Relaxed structures: Be2Si2NAs3

In Be2Si2NAs3, a fraction x of the N atoms was replaced by Sb. Every composition used one cell of 16 atoms with 2 of these sites, and the atoms and the lattice relaxed.

Be2Si2NAs3 (C2), relaxed in r2SCAN (VASP):
{"group": "C2", "cell": {"a": 11.022, "b": 5.055, "c": 5.024, "beta": 116.71}, "sites": [["As", "2b", 0, 0.2569, 0.5], ["As", "4c", 0.2489, 0.2605, 0.2731], ["Be", "4c", 0.1062, 0.9602, 0.3027], ["N", "2a", 0, 0.7523, 0], ["Si", "4c", 0.1127, 0.5545, 0.9018]]}

Be2Si2NAs3 (C2), relaxed in MS-PBEl (VASP):
{"group": "C2", "cell": {"a": 11.059, "b": 5.072, "c": 5.039, "beta": 116.71}, "sites": [["As", "2b", 0, 0.2562, 0.5], ["As", "4c", 0.2489, 0.2599, 0.274], ["Be", "4c", 0.1064, 0.96, 0.3031], ["N", "2a", 0, 0.7533, 0], ["Si", "4c", 0.1128, 0.5552, 0.9027]]}

Be4Si4SbNAs6 (P1), relaxed in PBEsol (VASP):
16
Lattice="5.7794 -2.6215 -0.0323 3.4561 2.6364 4.6565 -2.3461 -5.2784 4.7005" pbc="T T T"
Be 4.06 -2.928 0.915
As 2.323 -1.365 1.138
Si 0.304 -2.419 1.814
N 4.587 -3.993 2.287
Si 3.102 -5.015 2.783
Si 2.803 0 2.952
As 1.155 -3.81 3.548
As 6.764 -1.372 3.622
Be 5.033 -2.856 3.685
Be -0.461 -5.157 4.253
As 3.465 -6.599 4.66
As 3.485 -1.34 4.682
Be 1.703 -2.447 5.139
As 5.81 -3.799 5.634
Si 4.128 -5.225 6.461
Sb 2.264 -3.686 7.023

Be4Si4SbNAs6 (P1), relaxed in MS-PBEl (VASP):
16
Lattice="5.8216 -2.6373 -0.0316 3.4851 2.6588 4.6951 -2.3634 -5.3121 4.7314" pbc="T T T"
Be 4.072 -2.938 0.905
As 2.322 -1.365 1.161
Si 0.301 -2.44 1.828
N 4.62 -4.026 2.3
Si 3.132 -5.048 2.8
Si 2.825 -0.002 2.973
As 1.171 -3.837 3.562
As 6.832 -1.372 3.63
Be 5.085 -2.846 3.755
Be -0.466 -5.194 4.269
As 3.512 -6.621 4.689
As 3.489 -1.334 4.722
Be 1.712 -2.476 5.177
As 5.861 -3.83 5.696
Si 4.161 -5.253 6.5
Sb 2.284 -3.725 7.075

Be4Si4SbNAs6 (P1), relaxed in HSE06 (VASP):
16
Lattice="5.7769 -2.6191 -0.0304 3.4586 2.6395 4.6598 -2.345 -5.2768 4.6973" pbc="T T T"
Be 4.048 -2.92 0.905
As 2.307 -1.353 1.151
Si 0.302 -2.423 1.817
N 4.586 -4.006 2.284
Si 3.104 -5.013 2.782
Si 2.803 -0.002 2.954
As 1.162 -3.809 3.541
As 6.778 -1.359 3.605
Be 5.044 -2.835 3.715
Be -0.465 -5.158 4.237
As 3.48 -6.577 4.653
As 3.466 -1.329 4.686
Be 1.7 -2.458 5.146
As 5.815 -3.799 5.653
Si 4.129 -5.219 6.45
Sb 2.268 -3.703 7.024

Be2Si2SbAs3 (C2), relaxed in r2SCAN (VASP):
{"group": "C2", "cell": {"a": 12.159, "b": 5.461, "c": 5.466, "beta": 116.43}, "sites": [["As", "2b", 0, 0.7629, 0.5], ["As", "4c", 0.2497, 0.2434, 0.7643], ["Be", "4c", 0.1306, 0.9786, 0.8655], ["Sb", "2a", 0, 0.2208, 0], ["Si", "4c", 0.129, 0.5064, 0.3911]]}
